Relaxed structures: MoO3

The amount of Fe in MoO3 was varied, by putting it in place of one Mo atom in cells of 64, 32 and 16 atoms. In each cell the atoms and the lattice relaxed.

Fe substituting for Mo in MoO3 (Pnma), 6.25% Fe, spin-polarized, relaxed in r2SCAN+rVV10 (doubtful: the cells may differ in a second way, such as a distortion that only some of them made, so their differences needn't come from the stated change):
64
Lattice="-0.0319 0 -7.8287 -0.0159 -7.3733 -3.9143 -13.8341 0 -0.0656" pbc="T T T"
O -11.353 -6.452 -10.843
Mo -5.493 -6.452 -10.112
O -12.405 -6.452 -9.971
O -3.832 -6.452 -9.965
O -1.271 -4.646 -9.914
O -7.848 -6.452 -9.78
O -6.016 -4.604 -9.801
O -10.008 -4.554 -9.659
Mo -8.353 -4.597 -9.479
Mo -1.494 -4.641 -8.189
Mo -1.48 -0.975 -8.184
O -3.155 -4.686 -8.013
O -13.085 -1.014 -7.966
O -3.137 -0.909 -7.959
O -10.743 -6.452 -7.858
O -5.68 -6.452 -7.923
O -0.882 -6.452 -7.864
O -12.95 -4.651 -7.909
O -5.687 -2.766 -7.922
O -1.031 -2.813 -7.87
O -10.778 -2.703 -7.777
O -8.133 -0.913 -7.756
O -8.141 -4.604 -7.747
Mo -12.388 -6.452 -7.574
Mo -12.444 -2.734 -7.627
Mo -5.463 -6.452 -6.193
Mo -5.463 -2.769 -6.194
O -3.804 -6.452 -6.007
O -1.291 -4.612 -5.998
O -3.801 -2.774 -6.026
O -1.255 -0.884 -6
O -7.788 -6.452 -5.881
O -5.989 -4.607 -5.887
O -7.818 -2.778 -5.874
O -12.674 -2.735 -5.891
O -6 -0.926 -5.887
O -12.444 -6.452 -5.825
O -10.01 -4.702 -5.725
O -9.992 -0.976 -5.745
Mo -8.348 -4.619 -5.569
Mo -8.337 -0.932 -5.564
Mo -1.464 -4.555 -4.27
Mo -1.478 -0.889 -4.274
O -13.069 -4.516 -4.051
O -3.139 -0.844 -4.099
Fe -12.81 -6.452 -3.971
O -5.698 -6.452 -4.009
O -0.896 -6.452 -3.992
O -3.121 -4.621 -4.045
O -5.671 -2.764 -4.008
O -1.015 -2.717 -3.956
O -12.934 -0.879 -3.995
O -10.763 -2.827 -3.863
O -8.117 -4.617 -3.842
O -8.125 -0.926 -3.833
Mo -12.428 -2.796 -3.713
Mo -5.447 -2.761 -2.28
O -3.785 -2.756 -2.112
O -1.275 -0.918 -2.084
O -12.658 -2.795 -1.977
O -7.802 -2.752 -1.96
O -5.973 -0.923 -1.972
O -9.994 -0.828 -1.81
Mo -8.332 -0.911 -1.655

Fe substituting for Mo in MoO3 (Pnma), 6.25% Fe, spin-polarized, relaxed in rVV10 (doubtful: the cells may differ in a second way, such as a distortion that only some of them made, so their differences needn't come from the stated change):
64
Lattice="-0.0255 0 -7.9051 -0.0127 -7.4494 -3.9526 -14.1527 0 -0.0536" pbc="T T T"
O -11.65 -6.518 -10.918
Mo -5.612 -6.518 -10.199
O -3.928 -6.518 -10.059
O -12.71 -6.518 -10.026
O -1.284 -4.701 -10.002
O -8.03 -6.518 -9.879
O -6.145 -4.651 -9.893
O -10.228 -4.609 -9.756
Mo -8.548 -4.645 -9.583
Mo -1.524 -4.695 -8.253
Mo -1.501 -0.988 -8.25
O -3.208 -4.748 -8.092
O -5.808 -6.518 -7.994
O -13.221 -4.7 -7.966
O -5.813 -2.794 -7.994
O -13.38 -1.029 -8.026
O -3.18 -0.901 -8.029
O -10.97 -6.518 -7.917
O -0.896 -6.518 -7.918
O -1.06 -2.845 -7.943
O -8.328 -4.651 -7.829
O -11.02 -2.716 -7.842
O -8.321 -0.923 -7.836
Mo -12.708 -2.763 -7.694
Mo -12.638 -6.518 -7.638
Mo -5.585 -6.518 -6.241
Mo -5.581 -2.797 -6.242
O -3.902 -6.518 -6.063
O -1.313 -4.651 -6.05
O -3.896 -2.803 -6.081
O -1.271 -0.886 -6.049
O -12.692 -6.518 -5.862
O -7.975 -6.518 -5.942
O -6.121 -4.654 -5.941
O -12.946 -2.762 -5.934
O -8.005 -2.805 -5.934
O -6.132 -0.936 -5.94
O -10.23 -4.739 -5.784
O -10.215 -0.978 -5.803
Mo -8.545 -4.666 -5.635
Mo -8.536 -0.942 -5.631
Mo -1.488 -4.599 -4.298
Mo -1.511 -0.892 -4.301
O -3.167 -4.686 -4.076
O -13.367 -4.558 -4.074
O -3.196 -0.839 -4.139
Fe -13.113 -6.518 -4.007
O -5.831 -6.518 -4.043
O -0.889 -6.518 -4.041
O -5.8 -2.793 -4.041
O -1.048 -2.742 -3.99
O -13.208 -0.887 -4.014
O -8.308 -4.664 -3.883
O -11.007 -2.871 -3.889
O -8.315 -0.936 -3.876
Mo -12.695 -2.824 -3.742
Mo -5.569 -2.79 -2.29
O -3.884 -2.784 -2.128
O -1.301 -0.936 -2.098
O -12.933 -2.825 -1.981
O -7.992 -2.782 -1.982
O -6.108 -0.933 -1.988
O -10.217 -0.848 -1.831
Mo -8.532 -0.921 -1.682

Fe substituting for Mo in MoO3 (Pnma), 12.5% Fe, spin-polarized, relaxed in rVV10:
32
Lattice="-0.0043 3.7017 3.9631 -0.0043 -3.7017 3.9631 13.8494 0 -0.0153" pbc="T T T"
Mo 8.387 0.925 1.671
O 12.662 -0.894 1.869
O 1.105 0.925 1.894
O 10.064 0.925 1.884
O 7.836 -0.931 1.979
O 5.997 0.925 1.982
O 3.733 -0.852 2.108
Mo 5.417 -0.92 2.281
Mo 12.476 -0.928 3.616
Mo 12.476 2.779 3.616
O 10.793 -0.998 3.825
O 10.793 2.849 3.825
O 8.189 -2.776 3.88
O 13.078 -2.776 3.903
O 8.142 0.925 3.879
O 2.938 -2.776 4.037
O 0.943 -0.887 3.986
O 5.637 -0.948 4.031
O 12.966 0.925 3.959
O 0.943 2.738 3.986
O 5.637 2.799 4.031
Fe 1.343 -2.776 4.236
O 3.161 0.925 4.167
Mo 1.478 0.925 4.404
Mo 8.393 0.925 5.625
O 12.657 -0.957 5.832
O 10.078 0.925 5.757
O 7.832 -0.92 5.942
O 5.926 0.925 5.918
O 3.729 -0.998 6.071
O 1.231 0.925 6.135
Mo 5.413 -0.931 6.244

Fe substituting for Mo in MoO3 (Pnma), 25% Fe, spin-polarized, relaxed in r2SCAN+rVV10:
16
Lattice="0 3.6442 0 -0.0183 0 3.962 13.3079 0 -0.0649" pbc="T T T"
O 5.379 2.733 0.042
O 2.836 0.911 0.099
O 0.922 2.733 0.075
Fe 1.29 0.911 0.426
Mo 8.069 0.911 1.613
O 9.727 0.911 1.811
O 12.182 2.733 1.813
O 5.715 0.911 1.94
O 7.515 2.733 1.947
O 1.124 0.911 2.008
O 3.511 2.733 2.072
Mo 5.169 2.733 2.276
Mo 12.044 2.733 3.532
O 7.851 0.911 3.849
O 10.385 2.733 3.795
O 12.598 0.911 3.88

Fe substituting for Mo in MoO3 (Pnma), 25% Fe, spin-polarized, relaxed in rVV10:
16
Lattice="0 3.6723 0 -0.01 0 3.9914 13.7147 0 -0.0357" pbc="T T T"
O 0.962 2.754 0.028
O 2.933 0.918 0.114
O 5.544 2.754 0.059
Fe 1.357 0.918 0.41
Mo 8.323 0.918 1.656
O 10.003 0.918 1.84
O 12.564 2.754 1.858
O 1.143 0.918 2.016
O 5.889 0.918 1.966
O 7.753 2.754 1.988
O 3.642 2.754 2.114
Mo 5.327 2.754 2.299
Mo 12.407 2.754 3.604
O 10.723 2.754 3.841
O 8.097 0.918 3.898
O 12.97 0.918 3.953
